Relaxed structures: Ga3AlPAs3

One point defect at a time was put into Ga3AlPAs3: Al vacancy; As interstitial. The perfect cell has 32 atoms. Its lattice was held, and the atoms relaxed.

Ga3AlPAs3 (Amm2), relaxed in PBE (VASP):
{"group": "Amm2", "cell": {"a": 4.022, "b": 8.039, "c": 11.356}, "sites": [["Al", "2a", 0, 0, 0.0001], ["As", "2b", 0.5, 0, 0.1245], ["As", "4d", 0, 0.2495, 0.8753], ["Ga", "2a", 0, 0, 0.5046], ["Ga", "4e", 0.5, 0.2449, 0.7477], ["P", "2b", 0.5, 0, 0.6249]]}

A neutral Al vacancy in Ga3AlPAs3 (Amm2), 32-atom cell, relaxed in PBE (VASP):
{"group": "Cmm2", "cell": {"a": 8.044, "b": 16.079, "c": 11.356}, "sites": [["Al", "2b", 0, 0.5, 0.9956], ["Al", "4e", 0, 0.2518, 0.4996], ["As", "4c", 0.25, 0.25, 0.3723], ["As", "4d", 0.2303, 0, 0.8881], ["As", "4e", 0, 0.1101, 0.1121], ["As", "4e", 0, 0.1259, 0.6255], ["As", "4e", 0, 0.3742, 0.1247], ["As", "4e", 0, 0.3764, 0.6275], ["Ga", "2a", 0, 0, 0.496], ["Ga", "2b", 0, 0.5, 0.4953], ["Ga", "4e", 0, 0.2454, 0.9964], ["Ga", "8f", 0.2435, 0.1206, 0.2473], ["Ga", "8f", 0.2488, 0.1244, 0.7576], ["P", "4c", 0.25, 0.25, 0.8755], ["P", "4d", 0.25, 0.5, 0.375]]}

A neutral As interstitial in Ga3AlPAs3 (Amm2), 32-atom cell, spin-polarized, relaxed in PBE (VASP):
33
Lattice="-8.0439 0 0 4.0219 -8.0393 0 0 0 11.3563" pbc="T T T"
As 0.119 -6.006 1.277
As -0.099 -2.043 1.284
As -3.981 -6.064 1.392
As -4.021 -1.994 1.363
Ga -1.873 -5.842 2.645
Ga -6.116 -2.238 2.605
Ga 2.055 -6.132 2.827
Ga -2.037 -1.909 2.83
P 2.007 -8.038 4.227
As 1.991 -4.149 4.203
As -2.009 -3.891 4.198
P -1.717 -6.898 4.689
As -6.307 -1.037 4.686
Al -4.028 -4.016 5.595
Al -0.016 -4.028 5.649
Ga 0.195 -7.895 5.754
Ga -0.267 -0.111 5.832
As -4.038 -2.007 7.05
As -4.02 -6.009 7.07
As 0.116 -5.923 7.229
As -0.131 -2.132 7.234
Ga -2.002 -6.01 8.497
Ga -6.047 -2.042 8.496
Ga 2.103 -5.922 8.63
Ga -2.118 -2.126 8.625
P -2.062 -4.1 9.939
P -5.981 -3.951 9.946
As -6.035 -0.006 9.889
As -2.007 -0.005 9.926
Ga -0.001 -4.022 11.173
Al -0.01 -8.038 11.29
Ga -4.014 -4.038 11.322
Al -8.03 -0.007 11.301
